Relaxed structures: Sc4In2AlN7

One point defect at a time was put into Sc4In2AlN7: Sc vacancy (site 4 of 4); In vacancy (site 2 of 2). The perfect cell has 42 atoms. Its lattice was held, and the atoms relaxed.

Sc4In2AlN7 (Cm), relaxed in r2SCAN:
{"group": "Cm", "cell": {"a": 13.856, "b": 3.182, "c": 7.771, "beta": 112.28}, "sites": [["Al", "2a", 0.2873, 0, 0.8568], ["In", "2a", 0.0717, 0.5, 0.7112], ["In", "2a", 0.2154, 0.5, 0.1439], ["N", "2a", 0.0683, 0.5, 0.2179], ["N", "2a", 0.1518, 0, 0.9224], ["N", "2a", 0.2207, 0.5, 0.6528], ["N", "2a", 0.2886, 0, 0.3688], ["N", "2a", 0.3548, 0.5, 0.0544], ["N", "2a", 0.4232, 0, 0.7936], ["N", "2a", 0.4953, 0.5, 0.4876], ["Sc", "2a", 0.1438, 0, 0.4337], ["Sc", "2a", 0.3564, 0.5, 0.5764], ["Sc", "2a", 0.426, 0, 0.2809], ["Sc", "2a", 0.4968, 0.5, 0.9995]]}

Sc4In2AlN7 (Cm), relaxed in PBEsol:
{"group": "Cm", "cell": {"a": 13.793, "b": 3.171, "c": 7.734, "beta": 112.3}, "sites": [["Al", "2a", 0.2875, 0, 0.8567], ["In", "2a", 0.071, 0.5, 0.7101], ["In", "2a", 0.2156, 0.5, 0.1453], ["N", "2a", 0.0679, 0.5, 0.2183], ["N", "2a", 0.1517, 0, 0.9226], ["N", "2a", 0.2205, 0.5, 0.6517], ["N", "2a", 0.289, 0, 0.3708], ["N", "2a", 0.3553, 0.5, 0.0547], ["N", "2a", 0.4234, 0, 0.794], ["N", "2a", 0.4944, 0.5, 0.4857], ["Sc", "2a", 0.1436, 0, 0.4341], ["Sc", "2a", 0.3566, 0.5, 0.5762], ["Sc", "2a", 0.4258, 0, 0.28], ["Sc", "2a", 0.4976, 0.5, 0.9997]]}

Sc4In2AlN7 (Cm), relaxed in r2SCAN+D3(BJ)-ATM:
{"group": "Cm", "cell": {"a": 13.819, "b": 3.175, "c": 7.751, "beta": 112.26}, "sites": [["Al", "2a", 0.2873, 0, 0.8568], ["In", "2a", 0.0715, 0.5, 0.7111], ["In", "2a", 0.2154, 0.5, 0.1441], ["N", "2a", 0.0684, 0.5, 0.218], ["N", "2a", 0.1516, 0, 0.9225], ["N", "2a", 0.2207, 0.5, 0.6531], ["N", "2a", 0.2886, 0, 0.3689], ["N", "2a", 0.3548, 0.5, 0.0543], ["N", "2a", 0.4232, 0, 0.7936], ["N", "2a", 0.4952, 0.5, 0.4875], ["Sc", "2a", 0.1438, 0, 0.4339], ["Sc", "2a", 0.3565, 0.5, 0.5763], ["Sc", "2a", 0.4259, 0, 0.2805], ["Sc", "2a", 0.4971, 0.5, 0.9994]]}

A neutral Sc vacancy (site 4 of 4) in Sc4In2AlN7 (Cm), 42-atom cell, relaxed in r2SCAN:
41
Lattice="2.9316 0 -7.197 -6.928 4.7737 0.014 6.928 4.7737 -0.014" pbc="T T T"
N 7.514 4.774 -6.66
N 0.617 3.19 -6.624
N 0.617 6.357 -6.624
Al 5.421 4.774 -6.259
Al -1.47 3.176 -6.131
Al -1.47 6.372 -6.131
N 3.392 1.572 -5.711
N 3.411 4.774 -5.726
N 3.392 7.975 -5.711
In 1.092 1.586 -5.15
In 1.092 7.961 -5.15
In 1.12 4.774 -5.039
N 5.786 3.164 -4.681
N -1.143 4.774 -4.677
N 5.786 6.383 -4.681
Sc 3.658 3.208 -4.126
Sc -3.262 4.774 -4.147
Sc 3.658 6.339 -4.126
N 1.474 3.092 -3.605
N 1.474 6.455 -3.605
N -5.42 4.774 -3.508
Sc 6.232 4.774 -3.17
Sc -0.681 3.209 -3.091
Sc -0.681 6.339 -3.091
N 4.148 4.774 -2.713
N -2.948 3.172 -2.648
N -2.948 6.376 -2.648
Sc 1.856 1.666 -2.015
Sc 1.856 7.882 -2.015
N -0.295 1.609 -1.555
N -0.295 7.938 -1.555
N -0.452 4.774 -1.537
In 4.283 3.219 -1.092
In 4.283 6.328 -1.092
In -2.597 4.774 -1.014
N -4.745 4.774 -0.365
N 2.208 3.076 -0.267
N 2.208 6.471 -0.267
Sc 0.08 3.214 -0.042
Sc -6.869 4.774 -0.003
Sc 0.08 6.333 -0.042

A neutral Sc vacancy (site 4 of 4) in Sc4In2AlN7 (Cm), 42-atom cell, relaxed in PBEsol:
41
Lattice="2.9196 0 -7.1621 -6.8966 4.7558 0.0151 6.8966 4.7558 -0.0151" pbc="T T T"
N 0.616 3.18 -6.591
N 7.483 4.756 -6.629
N 0.616 6.332 -6.591
Al 5.399 4.756 -6.221
Al -1.462 3.172 -6.101
Al -1.462 6.339 -6.101
N 3.376 1.567 -5.687
N 3.394 4.756 -5.702
N 3.376 7.945 -5.687
In 1.094 1.581 -5.116
In 1.094 7.93 -5.116
In 1.124 4.756 -5.003
N 5.758 3.156 -4.652
N 5.758 6.356 -4.652
N -1.14 4.756 -4.648
Sc 3.64 3.195 -4.108
Sc -3.252 4.756 -4.125
Sc 3.64 6.317 -4.108
N 1.474 3.084 -3.569
N 1.474 6.428 -3.569
N -5.39 4.756 -3.468
Sc 6.207 4.756 -3.157
Sc -0.676 3.195 -3.08
Sc -0.676 6.316 -3.08
N -2.934 3.162 -2.651
N 4.126 4.756 -2.714
N -2.934 6.35 -2.651
Sc 1.85 1.655 -2.001
Sc 1.85 7.857 -2.001
N -0.291 1.603 -1.549
N -0.437 4.756 -1.535
N -0.291 7.908 -1.549
In 4.263 3.206 -1.096
In 4.263 6.306 -1.096
In -2.581 4.756 -1.018
N -4.731 4.756 -0.365
N 2.193 3.063 -0.272
N 2.193 6.448 -0.272
Sc 0.073 3.202 -0.044
Sc -6.85 4.756 -0.003
Sc 0.073 6.31 -0.044

A neutral Sc vacancy (site 4 of 4) in Sc4In2AlN7 (Cm), 42-atom cell, relaxed in r2SCAN+D3(BJ)-ATM:
41
Lattice="2.923 0 -7.1792 -6.9094 4.7623 0.0132 6.9094 4.7623 -0.0132" pbc="T T T"
N 0.618 3.183 -6.609
N 7.496 4.762 -6.644
N 0.618 6.342 -6.609
Al 5.406 4.762 -6.242
Al -1.467 3.17 -6.117
Al -1.467 6.354 -6.117
N 3.381 1.569 -5.697
N 3.4 4.762 -5.711
N 3.381 7.955 -5.697
In 1.09 1.583 -5.136
In 1.09 7.942 -5.136
In 1.119 4.762 -5.026
N 5.77 3.157 -4.671
N -1.14 4.762 -4.669
N 5.77 6.367 -4.671
Sc 3.647 3.201 -4.115
Sc -3.255 4.762 -4.137
Sc 3.647 6.324 -4.115
N 1.471 3.087 -3.593
N 1.471 6.438 -3.593
N -5.406 4.762 -3.498
Sc 6.215 4.762 -3.161
Sc -0.679 3.201 -3.086
Sc -0.679 6.324 -3.086
N 4.133 4.762 -2.706
N -2.939 3.165 -2.642
N -2.939 6.359 -2.642
Sc 1.851 1.662 -2.007
Sc 1.851 7.863 -2.007
N -0.297 1.605 -1.552
N -0.297 7.92 -1.552
N -0.448 4.762 -1.535
In 4.272 3.211 -1.09
In 4.272 6.313 -1.09
In -2.589 4.762 -1.014
N -4.732 4.762 -0.363
N 2.202 3.07 -0.267
N 2.202 6.455 -0.267
Sc 0.077 3.207 -0.042
Sc -6.857 4.762 -0.003
Sc 0.077 6.318 -0.042

A neutral In vacancy (site 2 of 2) in Sc4In2AlN7 (Cm), 42-atom cell, spin-polarized, relaxed in r2SCAN:
41
Lattice="2.9316 0 -7.197 -6.928 4.7737 0.014 6.928 4.7737 -0.014" pbc="T T T"
Sc 2.918 3.182 -7.17
N 0.614 3.182 -6.643
N 7.483 4.819 -6.584
N 0.555 6.32 -6.57
Al -1.453 3.182 -6.179
Al 5.46 4.716 -6.195
Al -1.467 6.423 -6.181
N 3.386 7.956 -5.755
N 3.369 1.585 -5.725
N 3.369 4.78 -5.725
In 1.067 7.956 -5.157
In 1.102 1.607 -5.061
In 1.102 4.758 -5.061
N 5.774 3.182 -4.701
N -1.13 4.753 -4.708
N 5.798 6.385 -4.722
Sc -3.256 4.774 -4.167
Sc 3.672 6.365 -4.181
Sc 3.694 3.182 -4.075
N 1.502 3.182 -3.485
N -5.427 4.774 -3.511
N 1.501 6.365 -3.525
Sc -0.721 3.182 -3.093
Sc 6.173 4.739 -3.077
Sc -0.755 6.4 -3.063
N -2.893 3.182 -2.66
N 3.998 4.827 -2.739
N -2.93 6.311 -2.725
Sc 1.939 1.62 -1.972
Sc 1.939 4.745 -1.972
Sc 1.873 7.956 -2.042
N -0.312 1.583 -1.56
N -0.312 4.782 -1.56
N -0.223 7.956 -1.588
In -2.562 4.854 -1.057
In 4.366 6.285 -1.071
N -4.747 4.778 -0.388
N 2.181 6.36 -0.402
N 2.132 3.182 -0.335
Sc 0.012 6.396 -0.041
Sc 0.012 9.516 -0.041

A neutral In vacancy (site 2 of 2) in Sc4In2AlN7 (Cm), 42-atom cell, spin-polarized, relaxed in PBEsol (doubtful):
41
Lattice="2.9196 0 -7.1621 -6.8966 4.7558 0.0151 6.8966 4.7558 -0.0151" pbc="T T T"
Sc 2.912 3.171 -7.14
N 0.596 3.171 -6.619
N 7.505 4.825 -6.55
N 0.608 6.272 -6.535
Al 5.454 4.699 -6.185
Al -1.443 6.398 -6.17
Al -1.459 3.171 -6.133
N 3.383 1.582 -5.702
N 3.383 4.759 -5.702
N 3.382 7.926 -5.728
In 1.069 7.926 -5.157
In 1.09 1.589 -5.043
In 1.09 4.752 -5.043
N 5.76 3.171 -4.684
N 5.755 6.374 -4.656
N -1.142 4.723 -4.641
Sc 3.652 6.339 -4.163
Sc 3.67 3.171 -4.075
Sc -3.245 4.758 -4.148
N 1.501 3.171 -3.466
N -5.396 4.75 -3.463
N 1.5 6.347 -3.479
Sc -0.723 3.171 -3.088
Sc 6.151 4.728 -3.081
Sc -0.746 6.369 -3.066
N 3.981 4.798 -2.741
N -2.916 6.299 -2.726
N -2.895 3.171 -2.645
Sc 1.923 1.623 -1.954
Sc 1.923 4.718 -1.954
Sc 1.868 7.926 -2.01
N -0.3 1.576 -1.553
N -0.3 4.765 -1.553
N -0.228 7.926 -1.581
In -2.552 4.848 -1.053
In 4.344 6.249 -1.069
N 2.112 3.171 -0.366
N -4.732 4.768 -0.375
N 2.165 6.329 -0.39
Sc 6.85 4.729 -0.052
Sc -0.047 6.368 -0.037

A neutral In vacancy (site 2 of 2) in Sc4In2AlN7 (Cm), 42-atom cell, spin-polarized, relaxed in r2SCAN+D3(BJ)-ATM:
41
Lattice="2.923 0 -7.1792 -6.9094 4.7623 0.0132 6.9094 4.7623 -0.0132" pbc="T T T"
Sc 2.908 3.175 -7.153
N 0.613 3.175 -6.628
N 7.467 4.806 -6.571
N 0.558 6.306 -6.558
Al -1.452 3.175 -6.165
Al 5.446 4.708 -6.178
Al -1.463 6.404 -6.165
N 3.359 1.581 -5.711
N 3.359 4.769 -5.711
N 3.376 7.937 -5.739
In 1.066 7.937 -5.144
In 1.099 1.603 -5.049
In 1.099 4.747 -5.049
N 5.759 3.175 -4.691
N -1.127 4.744 -4.698
N 5.782 6.368 -4.712
Sc -3.249 4.762 -4.157
Sc 3.661 6.35 -4.17
Sc 3.682 3.175 -4.065
N 1.497 3.175 -3.477
N -5.413 4.762 -3.501
N 1.496 6.35 -3.514
Sc -0.718 3.175 -3.088
Sc 6.156 4.727 -3.07
Sc -0.753 6.385 -3.057
N -2.886 3.175 -2.654
N 3.987 4.814 -2.731
N -2.922 6.298 -2.717
Sc 1.934 1.616 -1.965
Sc 1.934 4.733 -1.965
Sc 1.867 7.937 -2.033
N -0.31 1.58 -1.558
N -0.31 4.769 -1.558
N -0.227 7.937 -1.583
In -2.555 4.842 -1.056
In 4.354 6.27 -1.069
N -4.734 4.766 -0.385
N 2.175 6.346 -0.399
N 2.13 3.175 -0.335
Sc 0.004 6.381 -0.041
Sc 0.004 9.493 -0.041
